Relaxed structures: MnAlF5

Biaxial strain was applied to MnAlF5 in the (100) plane. Positive strain is tensile. The atoms and the rest of the lattice relaxed, so that the only stress is the imposed one.

MnAlF5 (Immm), spin-polarized, relaxed in r2SCAN+rVV10 (our DFT code):
{"group": "Immm", "cell": {"a": 3.583, "b": 6.22, "c": 7.559}, "sites": [["Al", "2c", 0, 0, 0.5], ["F", "2d", 0, 0.5, 0], ["F", "4h", 0, 0.2919, 0.5], ["F", "4i", 0, 0, 0.2649], ["Mn", "2a", 0, 0, 0]]}

MnAlF5 (Immm), spin-polarized, relaxed in WC (SIESTA):
{"group": "Immm", "cell": {"a": 3.621, "b": 6.258, "c": 7.59}, "sites": [["Al", "2c", 0, 0, 0.5], ["F", "2d", 0, 0.5, 0], ["F", "4h", 0, 0.294, 0.5], ["F", "4i", 0, 0, 0.2633], ["Mn", "2a", 0, 0, 0]]}

MnAlF5 (Immm), +0.8% biaxial strain in the (100) plane, spin-polarized, relaxed in HSE06 (our DFT code):
{"group": "Immm", "cell": {"a": 3.586, "b": 6.356, "c": 7.654}, "sites": [["Al", "2c", 0, 0, 0.5], ["F", "2d", 0, 0.5, 0], ["F", "4h", 0, 0.2886, 0.5], ["F", "4i", 0, 0, 0.2664], ["Mn", "2a", 0, 0, 0]]}

MnAlF5 (Immm), +0.8% biaxial strain in the (100) plane, spin-polarized, relaxed in PBEsol (our DFT code):
{"group": "Immm", "cell": {"a": 3.587, "b": 6.326, "c": 7.617}, "sites": [["Al", "2c", 0, 0, 0.5], ["F", "2d", 0, 0.5, 0], ["F", "4h", 0, 0.2904, 0.5], ["F", "4i", 0, 0, 0.2639], ["Mn", "2a", 0, 0, 0]]}

MnAlF5 (Immm), +0.8% biaxial strain in the (100) plane, spin-polarized, relaxed in r2SCAN (our DFT code):
{"group": "Immm", "cell": {"a": 3.577, "b": 6.305, "c": 7.636}, "sites": [["Al", "2c", 0, 0, 0.5], ["F", "2d", 0, 0.5, 0], ["F", "4h", 0, 0.2901, 0.5], ["F", "4i", 0, 0, 0.2656], ["Mn", "2a", 0, 0, 0]]}

MnAlF5 (Immm), +0.8% biaxial strain in the (100) plane, spin-polarized, relaxed in r2SCAN+rVV10 (our DFT code):
{"group": "Immm", "cell": {"a": 3.57, "b": 6.27, "c": 7.62}, "sites": [["Al", "2c", 0, 0, 0.5], ["F", "2d", 0, 0.5, 0], ["F", "4h", 0, 0.291, 0.5], ["F", "4i", 0, 0, 0.2655], ["Mn", "2a", 0, 0, 0]]}

MnAlF5 (Immm), +1.6% biaxial strain in the (100) plane, spin-polarized, relaxed in HSE06 (our DFT code):
{"group": "Immm", "cell": {"a": 3.573, "b": 6.407, "c": 7.715}, "sites": [["Al", "2c", 0, 0, 0.5], ["F", "2d", 0, 0.5, 0], ["F", "4h", 0, 0.2878, 0.5], ["F", "4i", 0, 0, 0.2671], ["Mn", "2a", 0, 0, 0]]}

MnAlF5 (Immm), +1.6% biaxial strain in the (100) plane, spin-polarized, relaxed in PBEsol (our DFT code):
{"group": "Immm", "cell": {"a": 3.574, "b": 6.376, "c": 7.677}, "sites": [["Al", "2c", 0, 0, 0.5], ["F", "2d", 0, 0.5, 0], ["F", "4h", 0, 0.2895, 0.5], ["F", "4i", 0, 0, 0.2644], ["Mn", "2a", 0, 0, 0]]}

MnAlF5 (Immm), +1.6% biaxial strain in the (100) plane, spin-polarized, relaxed in r2SCAN (our DFT code):
{"group": "Immm", "cell": {"a": 3.564, "b": 6.355, "c": 7.696}, "sites": [["Al", "2c", 0, 0, 0.5], ["F", "2d", 0, 0.5, 0], ["F", "4h", 0, 0.2893, 0.5], ["F", "4i", 0, 0, 0.2662], ["Mn", "2a", 0, 0, 0]]}

MnAlF5 (Immm), +1.6% biaxial strain in the (100) plane, spin-polarized, relaxed in r2SCAN+rVV10 (our DFT code):
{"group": "Immm", "cell": {"a": 3.556, "b": 6.319, "c": 7.681}, "sites": [["Al", "2c", 0, 0, 0.5], ["F", "2d", 0, 0.5, 0], ["F", "4h", 0, 0.2901, 0.5], ["F", "4i", 0, 0, 0.266], ["Mn", "2a", 0, 0, 0]]}

MnAlF5 (Immm), +2.4% biaxial strain in the (100) plane, spin-polarized, relaxed in HSE06 (our DFT code) (doubtful: two programs disagree under PBEsol):
{"group": "Immm", "cell": {"a": 3.56, "b": 6.457, "c": 7.775}, "sites": [["Al", "2c", 0, 0, 0.5], ["F", "2d", 0, 0.5, 0], ["F", "4h", 0, 0.2871, 0.5], ["F", "4i", 0, 0, 0.2678], ["Mn", "2a", 0, 0, 0]]}

MnAlF5 (Immm), +2.4% biaxial strain in the (100) plane, spin-polarized, relaxed in PBEsol (our DFT code) (doubtful: two programs disagree under PBEsol):
{"group": "Immm", "cell": {"a": 3.562, "b": 6.426, "c": 7.738}, "sites": [["Al", "2c", 0, 0, 0.5], ["F", "2d", 0, 0.5, 0], ["F", "4h", 0, 0.2888, 0.5], ["F", "4i", 0, 0, 0.265], ["Mn", "2a", 0, 0, 0]]}

MnAlF5 (Immm), +2.4% biaxial strain in the (100) plane, spin-polarized, relaxed in r2SCAN (our DFT code) (doubtful: two programs disagree under PBEsol):
{"group": "Immm", "cell": {"a": 3.551, "b": 6.405, "c": 7.757}, "sites": [["Al", "2c", 0, 0, 0.5], ["F", "2d", 0, 0.5, 0], ["F", "4h", 0, 0.2885, 0.5], ["F", "4i", 0, 0, 0.2669], ["Mn", "2a", 0, 0, 0]]}

MnAlF5 (Immm), +2.4% biaxial strain in the (100) plane, spin-polarized, relaxed in r2SCAN+rVV10 (our DFT code):
{"group": "Immm", "cell": {"a": 3.544, "b": 6.369, "c": 7.741}, "sites": [["Al", "2c", 0, 0, 0.5], ["F", "2d", 0, 0.5, 0], ["F", "4h", 0, 0.2893, 0.5], ["F", "4i", 0, 0, 0.2667], ["Mn", "2a", 0, 0, 0]]}

MnAlF5 (Immm), +2.4% biaxial strain in the (100) plane, spin-polarized, relaxed in WC (SIESTA):
{"group": "Immm", "cell": {"a": 3.585, "b": 6.408, "c": 7.772}, "sites": [["Al", "2c", 0, 0, 0.5], ["F", "2d", 0, 0.5, 0], ["F", "4h", 0, 0.2915, 0.5], ["F", "4i", 0, 0, 0.265], ["Mn", "2a", 0, 0, 0]]}

MnAlF5 (Immm), +2.4% biaxial strain in the (100) plane, other dimensions held, spin-polarized, relaxed in HSE06 (our DFT code):
{"group": "Immm", "cell": {"a": 3.599, "b": 6.457, "c": 7.775}, "sites": [["Al", "2c", 0, 0, 0.5], ["F", "2d", 0, 0.5, 0], ["F", "4h", 0, 0.2869, 0.5], ["F", "4i", 0, 0, 0.2677], ["Mn", "2a", 0, 0, 0]]}

MnAlF5 (Immm), +2.4% biaxial strain in the (100) plane, other dimensions held, spin-polarized, relaxed in PBEsol (our DFT code):
{"group": "Immm", "cell": {"a": 3.602, "b": 6.426, "c": 7.738}, "sites": [["Al", "2c", 0, 0, 0.5], ["F", "2d", 0, 0.5, 0], ["F", "4h", 0, 0.2885, 0.5], ["F", "4i", 0, 0, 0.2648], ["Mn", "2a", 0, 0, 0]]}

MnAlF5 (Immm), +2.4% biaxial strain in the (100) plane, other dimensions held, spin-polarized, relaxed in r2SCAN (our DFT code):
{"group": "Immm", "cell": {"a": 3.591, "b": 6.405, "c": 7.757}, "sites": [["Al", "2c", 0, 0, 0.5], ["F", "2d", 0, 0.5, 0], ["F", "4h", 0, 0.2884, 0.5], ["F", "4i", 0, 0, 0.2668], ["Mn", "2a", 0, 0, 0]]}

MnAlF5 (Immm), +2.4% biaxial strain in the (100) plane, other dimensions held, spin-polarized, relaxed in r2SCAN+rVV10 (our DFT code):
{"group": "Immm", "cell": {"a": 3.584, "b": 6.369, "c": 7.741}, "sites": [["Al", "2c", 0, 0, 0.5], ["F", "2d", 0, 0.5, 0], ["F", "4h", 0, 0.2892, 0.5], ["F", "4i", 0, 0, 0.2666], ["Mn", "2a", 0, 0, 0]]}
